Relaxed structures: Hg5SeTe4

In Hg5SeTe4, one Hg atom in 15 (site 5 of 5) was replaced by Ag, Cd or Au. All runs used one cell of 30 atoms, in which the atoms and the lattice relaxed.

Hg5SeTe4 (Cm), relaxed in r2SCAN:
{"group": "Cm", "cell": {"a": 7.958, "b": 4.595, "c": 18.947, "beta": 98.1}, "sites": [["Hg", "2a", 0.106, 0.5, 0.8169], ["Hg", "2a", 0.2042, 0, 0.6133], ["Hg", "2a", 0.3031, 0.5, 0.4086], ["Hg", "2a", 0.4012, 0, 0.204], ["Hg", "2a", 0.4997, 0.5, 0.9988], ["Se", "2a", 0.1532, 0.5, 0.9596], ["Te", "2a", 0.0502, 0, 0.1512], ["Te", "2a", 0.2549, 0, 0.7641], ["Te", "2a", 0.3529, 0.5, 0.5597], ["Te", "2a", 0.4518, 0, 0.3553]]}

Hg5SeTe4 (Cm), relaxed in PBEsol:
{"group": "Cm", "cell": {"a": 7.883, "b": 4.552, "c": 18.767, "beta": 98.11}, "sites": [["Hg", "2a", 0.0003, 0, 0.0011], ["Hg", "2a", 0.0988, 0.5, 0.7959], ["Hg", "2a", 0.1969, 0, 0.5914], ["Hg", "2a", 0.2958, 0.5, 0.3869], ["Hg", "2a", 0.394, 0, 0.1831], ["Se", "2a", 0.3467, 0, 0.0402], ["Te", "2a", 0.0482, 0.5, 0.6447], ["Te", "2a", 0.1471, 0, 0.4404], ["Te", "2a", 0.2451, 0.5, 0.2361], ["Te", "2a", 0.4498, 0.5, 0.8487]]}

Ag substituting for Hg (site 5 of 5) in Hg5SeTe4 (Cm), 1 in 15, relaxed in r2SCAN:
30
Lattice="-6.8769 -3.9704 -0.0444 6.8767 -3.97 0.0222 2.383 1.3758 18.6376" pbc="T T T"
Te -2.274 -3.959 2.8
Te 2.311 -3.96 2.822
Te 0.017 0.01 2.823
Hg 0.013 -5.285 3.803
Hg -2.283 -1.318 3.81
Hg 2.306 -1.316 3.826
Te 0.029 -5.295 6.628
Te -2.246 -1.297 6.633
Te 2.305 -1.297 6.65
Hg -4.533 -2.617 7.643
Hg 0.026 -2.67 7.67
Hg 4.577 -2.613 7.692
Te -4.582 -2.645 10.445
Te 4.691 -2.651 10.486
Te 0.05 -2.552 10.464
Hg -2.246 -3.95 11.322
Hg 2.333 -3.94 11.344
Ag 0.053 0.031 11.409
Te -2.214 -3.933 14.186
Te 2.363 -3.92 14.208
Te 0.074 0.043 14.16
Hg -2.21 -1.276 15.14
Hg 0.072 -5.296 15.159
Hg 2.326 -1.26 15.182
Se 0.105 -5.227 17.843
Se -2.191 -1.265 17.831
Se 2.402 -1.265 17.865
Hg -4.487 -2.59 18.558
Hg 0.1 -2.575 18.577
Hg 4.697 -2.595 18.6

Ag substituting for Hg (site 5 of 5) in Hg5SeTe4 (Cm), 1 in 15, relaxed in PBEsol:
30
Lattice="-6.8104 -3.932 -0.0445 6.8096 -3.9305 0.0223 2.3611 1.3632 18.4602" pbc="T T T"
Te -2.251 -3.92 2.776
Te 2.289 -3.92 2.798
Te 0.019 0.011 2.8
Hg 0.015 -5.232 3.772
Hg -2.258 -1.304 3.775
Hg 2.286 -1.302 3.795
Te 0.031 -5.239 6.569
Te -2.224 -1.284 6.572
Te 2.288 -1.284 6.592
Hg -4.492 -2.593 7.569
Hg 0.027 -2.634 7.596
Hg 4.542 -2.59 7.618
Te -4.545 -2.624 10.349
Te 4.656 -2.629 10.392
Te 0.051 -2.516 10.369
Hg -2.223 -3.909 11.214
Hg 2.313 -3.901 11.236
Ag 0.053 0.03 11.295
Te -2.193 -3.894 14.045
Te 0.073 0.042 14.006
Te 2.341 -3.883 14.067
Hg 0.069 -5.242 15.009
Hg -2.185 -1.262 14.994
Hg 2.304 -1.249 15.031
Se 0.101 -5.18 17.669
Se -2.171 -1.254 17.659
Se 2.374 -1.253 17.691
Hg -4.444 -2.566 18.385
Hg 0.096 -2.557 18.404
Hg 4.643 -2.569 18.427

Cd substituting for Hg (site 5 of 5) in Hg5SeTe4 (Cm), 1 in 15, relaxed in r2SCAN:
30
Lattice="-6.8904 -3.9782 -0.0035 6.8908 -3.9789 0.0018 2.304 1.3302 18.7562" pbc="T T T"
Te -2.294 -3.977 2.832
Te 2.3 -3.977 2.834
Te 0.003 0.002 2.834
Hg 0.003 -5.303 3.826
Hg -2.294 -1.325 3.825
Hg 2.299 -1.325 3.828
Te 0.003 -5.302 6.664
Te -2.294 -1.324 6.663
Te 2.301 -1.325 6.666
Hg -4.591 -2.651 7.663
Hg 0.002 -2.651 7.666
Hg 4.596 -2.652 7.668
Te 4.602 -2.65 10.503
Te -4.59 -2.65 10.499
Te 0.007 -2.646 10.501
Hg -2.291 -3.975 11.505
Hg 2.303 -3.976 11.507
Cd 0.006 0.003 11.493
Te -2.293 -3.977 14.334
Te 2.3 -3.977 14.336
Te 0.003 0.002 14.322
Hg 0.003 -5.307 15.32
Hg -2.291 -1.323 15.319
Hg 2.296 -1.323 15.321
Se 0.007 -5.301 17.994
Se -2.29 -1.322 17.994
Se 2.303 -1.322 17.996
Hg -4.587 -2.648 18.726
Hg 0.007 -2.649 18.728
Hg 4.6 -2.649 18.73

Cd substituting for Hg (site 5 of 5) in Hg5SeTe4 (Cm), 1 in 15, relaxed in PBEsol:
30
Lattice="-6.8254 -3.9406 -0.0042 6.8255 -3.9408 0.0021 2.2836 1.3184 18.5791" pbc="T T T"
Te -2.272 -3.939 2.807
Te 2.278 -3.939 2.809
Te 0.003 0.002 2.81
Hg 0.003 -5.253 3.792
Hg -2.273 -1.312 3.791
Hg 2.278 -1.312 3.794
Te 0.003 -5.25 6.601
Te -2.273 -1.312 6.6
Te 2.28 -1.313 6.603
Hg -4.548 -2.626 7.589
Hg 0.003 -2.624 7.593
Hg 4.554 -2.626 7.595
Te -4.547 -2.625 10.397
Te 0.007 -2.62 10.4
Te 4.56 -2.625 10.402
Hg -2.269 -3.937 11.391
Hg 2.282 -3.937 11.393
Cd 0.007 0.004 11.385
Te -2.271 -3.938 14.193
Te 2.28 -3.938 14.195
Te 0.005 0.003 14.185
Hg 0.004 -5.255 15.174
Hg -2.269 -1.31 15.173
Hg 2.277 -1.31 15.176
Se 0.008 -5.25 17.828
Se -2.267 -1.309 17.828
Se 2.283 -1.309 17.83
Hg -4.542 -2.622 18.551
Hg 0.008 -2.623 18.553
Hg 4.558 -2.623 18.555

Au substituting for Hg (site 5 of 5) in Hg5SeTe4 (Cm), 1 in 15, relaxed in r2SCAN:
30
Lattice="-6.8713 -3.9672 -0.0442 6.8712 -3.9669 0.0221 2.3806 1.3745 18.6282" pbc="T T T"
Te -2.272 -3.958 2.797
Te 2.307 -3.956 2.819
Te 0.018 0.011 2.827
Hg 0.014 -5.279 3.807
Hg -2.283 -1.318 3.803
Hg 2.306 -1.315 3.829
Te 0.028 -5.285 6.633
Te -2.254 -1.301 6.633
Te 2.308 -1.3 6.655
Hg -4.541 -2.621 7.645
Hg 0.022 -2.654 7.666
Hg 4.584 -2.621 7.688
Te -4.611 -2.662 10.458
Te 4.71 -2.665 10.493
Te 0.047 -2.522 10.471
Hg -2.249 -3.948 11.33
Hg 2.328 -3.94 11.352
Au 0.045 0.026 11.388
Te 0.077 0.044 14.102
Te -2.204 -3.931 14.182
Te 2.365 -3.91 14.204
Hg 0.083 -5.301 15.147
Hg -2.202 -1.271 15.122
Hg 2.322 -1.245 15.169
Se 0.107 -5.23 17.827
Se -2.183 -1.261 17.811
Se 2.395 -1.26 17.849
Hg -4.476 -2.584 18.556
Hg 0.1 -2.58 18.567
Hg 4.687 -2.591 18.589

Au substituting for Hg (site 5 of 5) in Hg5SeTe4 (Cm), 1 in 15, relaxed in PBEsol:
30
Lattice="-6.8076 -3.9304 -0.0436 6.8071 -3.9294 0.0218 2.3582 1.3615 18.4556" pbc="T T T"
Te -2.25 -3.92 2.775
Te 2.287 -3.918 2.797
Te 0.02 0.011 2.803
Hg 0.015 -5.229 3.775
Hg -2.259 -1.304 3.771
Hg 2.286 -1.302 3.797
Te 0.03 -5.233 6.573
Te -2.23 -1.288 6.573
Te 2.29 -1.287 6.595
Hg -4.498 -2.597 7.571
Hg 0.025 -2.624 7.592
Hg 4.547 -2.596 7.614
Te -4.566 -2.636 10.358
Te 4.67 -2.638 10.395
Te 0.05 -2.496 10.373
Hg -2.225 -3.908 11.221
Hg 2.311 -3.902 11.242
Au 0.047 0.027 11.282
Te -2.19 -3.894 14.044
Te 0.074 0.043 13.968
Te 2.34 -3.879 14.066
Hg 0.074 -5.247 15.004
Hg -2.183 -1.26 14.985
Hg 2.3 -1.242 15.026
Se -2.169 -1.252 17.648
Se 0.1 -5.184 17.662
Se 2.368 -1.251 17.684
Hg -4.44 -2.564 18.386
Hg 0.094 -2.561 18.401
Hg 4.636 -2.568 18.423
